Trigonal Re3VS6Se2 from first principles

Re3VS6Se2 was modelled from W3MoS6Se2 (P3m1; itself made from WS2 by substitution) by replacing Mo by V, then replacing W by Re.

How was it computed?
We optimised the atoms and lattice with plane-wave rVV10 in VASP, keeping the symmetry. We then ran the hybrid HSEsol (our DFT code) and r2SCAN (our DFT code) on the result.

Computing times, on virtual CPUs of a shared Intel Xeon (Granite Rapids) server
Method | k-points | One run
rVV10 (VASP) | 10×10×1 | not given
r2SCAN (our DFT code) | 10×10×1 | 4.3 min on 1 CPU
HSEsol (our DFT code) | 6×6×1 | 4.1 min on 4 CPUs
One run is the wall time to compute the 12-atom cell from scratch, at fixed geometry with those k-points, plus any analysis of its bands, orbitals and charges, which differs between methods.

A machine-learned potential finds that this structure, once disturbed, distorts and gains at least 40 meV per atom. The formation energy's elemental references include the S8 molecule. The density of states is a broadened average over interpolated bands, and can be 20% or more from the value at the Fermi level itself. The spins were started parallel, and another order may lie lower. The geometry comes from the rVV10 functional, which tends to make lattice constants too large, by up to about 3%.

Where are the atoms?
data_Re3VS6Se2
_symmetry_space_group_name_H-M 'P3m1'
_symmetry_Int_Tables_number 156
_cell_length_a 3.282
_cell_length_b 3.282
_cell_length_c 24.409
_cell_angle_alpha 90
_cell_angle_beta 90
_cell_angle_gamma 120
loop_
_atom_site_label
_atom_site_fract_x
_atom_site_fract_y
_atom_site_fract_z
S1 0.3333 0.6667 0.0643
S2 0 0 0.441
S3 0.3333 0.6667 0.1888
S4 0 0 0.8069
S5 0.3333 0.6667 0.56
S6 0.3333 0.6667 0.6841
Se1 0 0 0.3144
Se2 0 0 0.9413
V1 0.3333 0.6667 0.3825
Re1 0 0 0.1272
Re2 0 0 0.6222
Re3 0.3333 0.6667 0.8673

What does the calculation predict?
Method | Formation energy (eV/atom) | Spin moment per atom (μB) | Volume per atom (Å³) | Density of states within 0.4 eV of E_F (states/eV per atom)
rVV10 | −0.436 | 0.14 | 18.98 | 0.77
HSEsol | n/a | 0.31 | n/a | n/a
r2SCAN | n/a | 0.28 | n/a | 0.58

It has no band gap in rVV10.